Orthorhombic YTiCoNi from first principles

YTiCoNi was modelled from YScCoNi (Pc; itself made from YNi by substitution) by replacing Sc by Ti.

How was it computed?
VASP relaxed the cell in PBE, with PBE PAW potentials (Ti_sv, Co, Ni, Y_sv), a 450 eV cutoff, Gaussian smearing of 0.1 eV. A copy was also relaxed with the machine-learned potential SevenNet-0.

Computing times, on virtual CPUs of a shared server
Method | k-points | One run
PBE (VASP) | 9×7×5 | 2.8 min on 2 CPUs
SevenNet-0 | n/a | under 1 s on 1 CPU
One run is the wall time to compute the 8-atom cell from scratch, at fixed geometry with those k-points, plus any analysis of its bands, orbitals and charges, which differs between methods.

A machine-learned potential finds that this structure, once disturbed, distorts and gains at least 12 meV per atom. The density of states is a broadened average over interpolated bands, and can be 20% or more from the value at the Fermi level itself. The properties listed below are for a state with no moment on Co or Ni.

Where are the atoms?
The crystal is orthorhombic (Pmc21). Its primitive cell in POSCAR format:
YTiCoNi
1.0
4.1535 0 0.0018
0 5.0967 0
-0.0027 0 6.3648
Ti Co Ni Y
2 2 2 2
Direct
0.25 0.1057 0.6853
0.25 0.8943 0.1853
0.25 0.6678 0.5294
0.25 0.3322 0.0294
0.75 0.0789 0.965
0.75 0.9211 0.465
0.75 0.5994 0.8202
0.75 0.4006 0.3202

What does the calculation predict?
Property | Method and value
Formation energy (eV/atom) | PBE gives −0.205, SevenNet-0 gives −0.243
Volume per atom (Å³) | PBE gives 16.84, SevenNet-0 gives 16.82
Bulk modulus (GPa) | SevenNet-0 gives 109
Density of states at E_F (states/eV per atom) | PBE gives 0.94

It has no band gap in PBE.

What is known of its stability?
At 0 K, SevenNet-0 finds a vibration that is very soft or unstable.